Relaxed structures: HfTiO4

In HfTiO4, a fraction x of the Hf atoms was replaced by Zr. Every composition used one cell of 12 atoms with 2 of these sites, and the atoms and the lattice relaxed.

HfZrTi2O8 (Pm), relaxed in PBE (CP2K):
{"group": "Pm", "cell": {"a": 6.218, "b": 3.906, "c": 9.376, "beta": 90.05}, "sites": [["Hf", "1b", 0.0016, 0.5, 0.6252], ["O", "1a", 0.2494, 0, 0.9997], ["O", "1a", 0.4757, 0, 0.3114], ["O", "1a", 0.7507, 0, 0.9987], ["O", "1a", 0.982, 0, 0.6851], ["O", "1b", 0.0063, 0.5, 0.8506], ["O", "1b", 0.2633, 0.5, 0.5169], ["O", "1b", 0.5087, 0.5, 0.1462], ["O", "1b", 0.7661, 0.5, 0.4893], ["Ti", "1a", 0.4976, 0, 0.1012], ["Ti", "1a", 0.9975, 0, 0.8971], ["Zr", "1b", 0.501, 0.5, 0.3786]]}
